Nb3MnO6 (P6322)

This crystal was derived from Nb3SnS6 (P6322) by replacing S by O, then replacing Sn by Mn.

Method
We optimised the atoms and lattice with plane-wave r2SCAN in VASP, keeping the symmetry. We then ran the hybrid HSE06 (VASP) on the result. For comparison we relaxed it with PBEsol (VASP).

Computing times, on virtual CPUs of a shared Intel Xeon server
Method | k-points | One run
r2SCAN (VASP) | 7×7×3 | not given
PBEsol (VASP) | 7×7×3 | not given
HSE06 (VASP) | 4×4×2 | not given
PBEsol+DMFT (w2dynamics) | 8×8×4 | 20 min on 16 CPUs
One run is the wall time to compute the 20-atom cell from scratch, at fixed geometry with those k-points, plus any analysis of its bands, orbitals and charges, which differs between methods. DMFT's k-points and times are for primitive cells, which can have fewer atoms, and one run covers its bands and all the iterations of its loop.

The formation energy's elemental references include antiferromagnetic fcc Mn. The density of states is a broadened average over interpolated bands, and can be 20% or more from the value at the Fermi level itself. Bulk Nb3MnO6 was computed with parallel spins. At its relaxed geometry under PBEsol, one antiparallel start ends about 80 meV per magnetic atom higher, and no other order was tried.

Structure
{"space_group": "P6322 (No. 182)", "abc_angstrom": [5.075, 5.075, 10.899], "angles": [90, 90, 120], "sites": [["O", "12i", 0.0189, 0.3468, 0.385], ["Nb", "2a", 0, 0, 0], ["Nb", "4f", 0.6667, 0.3333, 0.0111], ["Mn", "2c", 0.3333, 0.6667, 0.25]]}

Properties
Method | Formation energy (eV/atom) | Spin moment per atom (μB) | Volume per atom (Å³) | Density of states within 0.4 eV of E_F (states/eV per atom)
r2SCAN | −2.550 | 0.43 | 12.16 | 0.33
HSE06 | n/a | 0.49 | n/a | n/a
PBEsol | −2.346 | 0.41 | 11.72 | 0.30

It has no band gap in r2SCAN, and the states at the Fermi level are mainly Nb d and O p. The machine-learned potential MACE-MPA-0 disagrees on the volume per atom, giving 13.03 Å³. Dynamical mean-field theory (PBEsol+DMFT in w2dynamics; U = 6.8 eV and J = 0.76 eV on Mn d; U = 3.1 eV and J = 0.48 eV on Nb d; a static U of 8 eV on O p) describes the paramagnet at 600 K. Such results depend on U and J, and some true Mott insulators stay metals. The paramagnet is a metal whose carriers scatter off the localised d electrons of Mn, so no mass enhancement is given. It has unscreened d moments of up to 4.8 μB.

Stability
At 0 K, the machine-learned potential MACE-MPA-0 finds no imaginary vibration in a supercell of 80 atoms.